Relaxed structures: Zn2SSe

A uniaxial stress strained Zn2SSe along [0001]. Positive strain is tensile. Indices refer to the conventional cell of the ordered crystal (R3m). On the cubic axes of the simpler crystal in which S and Se aren't told apart, [0001] is of the type <111>. The atoms and the rest of the lattice relaxed, so that the only stress is the imposed one.

Zn2SSe (R3m), relaxed in PW91 (GPAW):
{"group": "R3m", "cell": {"a": 3.944, "c": 19.344}, "sites": [["S", "3a", 0, 0, 0.1254], ["Se", "3a", 0, 0, 0.6244], ["Zn", "3a", 0, 0, 0.0038], ["Zn", "3a", 0, 0, 0.4964]]}

Zn2SSe (R3m), relaxed in PBE (CP2K):
{"group": "R3m", "cell": {"a": 3.962, "c": 19.427}, "sites": [["S", "3a", 0, 0, 0.1254], ["Se", "3a", 0, 0, 0.6244], ["Zn", "3a", 0, 0, 0.004], ["Zn", "3a", 0, 0, 0.4962]]}

Zn2SSe (R3m), -1.2% uniaxial strain along [0001], relaxed in PBEsol (VASP):
{"group": "R3m", "cell": {"a": 3.899, "c": 18.836}, "sites": [["S", "3a", 0, 0, 0.874], ["Se", "3a", 0, 0, 0.3752], ["Zn", "3a", 0, 0, 0.5043], ["Zn", "3a", 0, 0, 0.9965]]}

Zn2SSe (R3m), -1.2% uniaxial strain along [0001], relaxed in PW91 (GPAW):
{"group": "R3m", "cell": {"a": 3.956, "c": 19.112}, "sites": [["S", "3a", 0, 0, 0.1258], ["Se", "3a", 0, 0, 0.6248], ["Zn", "3a", 0, 0, 0.0034], ["Zn", "3a", 0, 0, 0.496]]}

Zn2SSe (R3m), -1.2% uniaxial strain along [0001], relaxed in PBE (CP2K):
{"group": "R3m", "cell": {"a": 3.974, "c": 19.196}, "sites": [["S", "3a", 0, 0, 0.126], ["Se", "3a", 0, 0, 0.6249], ["Zn", "3a", 0, 0, 0.0035], ["Zn", "3a", 0, 0, 0.4956]]}

Zn2SSe (R3m), +1.2% uniaxial strain along [0001], relaxed in PBEsol (VASP):
{"group": "R3m", "cell": {"a": 3.876, "c": 19.293}, "sites": [["S", "3a", 0, 0, 0.125], ["Se", "3a", 0, 0, 0.6239], ["Zn", "3a", 0, 0, 0.0044], ["Zn", "3a", 0, 0, 0.4967]]}

Zn2SSe (R3m), +1.2% uniaxial strain along [0001], relaxed in PW91 (GPAW):
{"group": "R3m", "cell": {"a": 3.934, "c": 19.576}, "sites": [["S", "3a", 0, 0, 0.8751], ["Se", "3a", 0, 0, 0.3759], ["Zn", "3a", 0, 0, 0.5032], ["Zn", "3a", 0, 0, 0.9958]]}

Zn2SSe (R3m), +1.2% uniaxial strain along [0001], relaxed in PBE (CP2K):
{"group": "R3m", "cell": {"a": 3.95, "c": 19.662}, "sites": [["S", "3a", 0, 0, 0.8752], ["Se", "3a", 0, 0, 0.376], ["Zn", "3a", 0, 0, 0.5032], ["Zn", "3a", 0, 0, 0.9956]]}

Zn2SSe (R3m), +2.4% uniaxial strain along [0001], relaxed in PBEsol (VASP):
{"group": "R3m", "cell": {"a": 3.865, "c": 19.522}, "sites": [["S", "3a", 0, 0, 0.8754], ["Se", "3a", 0, 0, 0.3764], ["Zn", "3a", 0, 0, 0.5029], ["Zn", "3a", 0, 0, 0.9953]]}

Zn2SSe (R3m), +2.4% uniaxial strain along [0001], relaxed in PW91 (GPAW):
{"group": "R3m", "cell": {"a": 3.924, "c": 19.808}, "sites": [["S", "3a", 0, 0, 0.1246], ["Se", "3a", 0, 0, 0.6238], ["Zn", "3a", 0, 0, 0.0045], ["Zn", "3a", 0, 0, 0.4971]]}

Zn2SSe (R3m), +2.4% uniaxial strain along [0001], other dimensions held, relaxed in PBEsol (VASP):
{"group": "R3m", "cell": {"a": 3.887, "c": 19.522}, "sites": [["S", "3a", 0, 0, 0.1247], ["Se", "3a", 0, 0, 0.6238], ["Zn", "3a", 0, 0, 0.0045], ["Zn", "3a", 0, 0, 0.4969]]}

Zn2SSe (R3m), +2.4% uniaxial strain along [0001], other dimensions held, relaxed in PW91 (GPAW):
{"group": "R3m", "cell": {"a": 3.945, "c": 19.808}, "sites": [["S", "3a", 0, 0, 0.8753], ["Se", "3a", 0, 0, 0.376], ["Zn", "3a", 0, 0, 0.503], ["Zn", "3a", 0, 0, 0.9957]]}
